Li2MgZrS4 (P2/m)

This crystal was built from Li2MgZrSe4 (P2/m) by replacing Se by S.

Method
Structure relaxed by PBEsol in the program VASP. Also run on that structure: G0W0@HSE06 (VASP). Relaxed separately: the machine-learned potential PET-MAD-S 1.6 and r2SCAN (GPAW).

Computing times, on virtual CPUs of a shared AMD EPYC server
Method | k-points | One run
PBEsol (VASP) | 4×7×4 | not given
r2SCAN (GPAW) | 4×7×4 | 2.1 min on 6 CPUs
TASK (GPAW) | 4×7×4 | 2.9 min on 2 CPUs
DD-r2SCANH (VASP) | 2×4×2 | not given
HSE06 (VASP) | 3×4×3 | not given
G0W0@HSE06 (VASP) | 2×4×2 | not given
PET-MAD-S 1.6 | n/a | under 1 s on 1 CPU
One run is the wall time to compute the 8-atom cell from scratch, at fixed geometry with those k-points, plus any analysis of its bands, orbitals and charges, which differs between methods. One run of DD-r2SCANH (VASP) leaves out the run for its permittivity. Semilocal runs correct the energies, forces and stresses of HSE06 (VASP) for a coarse k-mesh, and a single run's time leaves them out.

The G0W0@HSE06 gap is rough, as its basis and k-mesh aren't fully converged. The formation energy's elemental references include the S8 molecule.

Structure
The crystal is monoclinic (P2/m). Its primitive cell in POSCAR format:
Li2MgZrS4
1.0
6.3129 0 -0.0038
0 3.6642 0
-2.0763 0 6.0006
Li Mg S Zr
2 1 4 1
Direct
0 0 0
0.5 0.5 0
0 0.5 0.5
0.2497 0 0.7405
0.7503 0 0.2595
0.2571 0.5 0.254
0.7429 0.5 0.746
0.5 0 0.5

Li has 6 S at 2.56 to 2.63 Å; Mg has 6 S at 2.57 to 2.59 Å; Zr has 6 S at 2.53 to 2.56 Å.

Properties
Property | PBEsol | G0W0@HSE06 | PET-MAD-S 1.6 | r2SCAN
Band gap (eV) | 0.81 | 2.35 | n/a | 1.29
Formation energy (eV/atom) | −1.521 | n/a | −1.740 | n/a
Volume per atom (Å³) | 17.35 | n/a | 17.90 | 17.97
Bulk modulus (GPa) | 57 | n/a | 55 | 57
Harmonic-mean electron mass (m_e) | 0.424 | n/a | n/a | 0.512
Harmonic-mean hole mass (m_e) | 0.68 | n/a | n/a | 0.64
Shear modulus (GPa) | 37 | n/a | 37 | 38
Debye temperature from elasticity (K) | 442 | n/a | 443 | 448

In PBEsol the gap is direct; the valence edge is mainly S p; the conduction edge is mainly Zr d.

Stability
At 0 K, PBEsol finds no imaginary vibration at the zone centre.